Relaxed structures: CdSb2PbO6

In CdSb2PbO6, every Sb atom was replaced by P, As, In or La. Each began in the structure of CdSb2PbO6, and the atoms and the lattice relaxed within its symmetry.

CdLa2PbO6 (R3), relaxed in PBEsol (our DFT code):
{"group": "R3", "cell": {"a": 5.944, "c": 14.89}, "sites": [["Cd", "3a", 0, 0, 0.4947], ["La", "3a", 0, 0, 0.2254], ["La", "3a", 0, 0, 0.7257], ["O", "9b", 0.0167, 0.3943, 0.2694], ["O", "9b", 0.0273, 0.7328, 0.1009], ["Pb", "3a", 0, 0, 0.0015]]}

CdLa2PbO6 (R3), relaxed in LDA (CP2K):
{"group": "R3", "cell": {"a": 5.91, "c": 14.517}, "sites": [["Cd", "3a", 0, 0, 0.5066], ["La", "3a", 0, 0, 0.2707], ["La", "3a", 0, 0, 0.7704], ["O", "9b", 0.0641, 0.3456, 0.065], ["O", "9b", 0.0708, 0.6962, 0.5668], ["Pb", "3a", 0, 0, 0.999]]}

CdAs2PbO6 (R3), held on the lattice of CdSb2PbO6, relaxed in r2SCAN (our DFT code):
{"group": "R3", "cell": {"a": 6.056, "c": 15.685}, "sites": [["As", "3a", 0, 0, 0.3177], ["As", "3a", 0, 0, 0.8175], ["Cd", "3a", 0, 0, 0.5074], ["O", "9b", 0.162, 0.769, 0.5509], ["O", "9b", 0.1668, 0.3815, 0.0498], ["Pb", "3a", 0, 0, 0.9972]]}

CdAs2PbO6 (R3), held on the lattice of CdSb2PbO6, relaxed in PBEsol (our DFT code):
{"group": "R3", "cell": {"a": 5.979, "c": 15.231}, "sites": [["As", "3a", 0, 0, 0.3149], ["As", "3a", 0, 0, 0.8133], ["Cd", "3a", 0, 0, 0.5112], ["O", "9b", 0.1264, 0.7297, 0.55], ["O", "9b", 0.1343, 0.3841, 0.051], ["Pb", "3a", 0, 0, 0.9993]]}

CdAs2PbO6 (R3), held on the lattice of CdSb2PbO6, relaxed in LDA (CP2K):
{"group": "R3", "cell": {"a": 5.891, "c": 14.637}, "sites": [["As", "3a", 0, 0, 0.3112], ["As", "3a", 0, 0, 0.8078], ["Cd", "3a", 0, 0, 0.5166], ["O", "9b", 0.1086, 0.7069, 0.5499], ["O", "9b", 0.1197, 0.3813, 0.052], ["Pb", "3a", 0, 0, 0.0006]]}
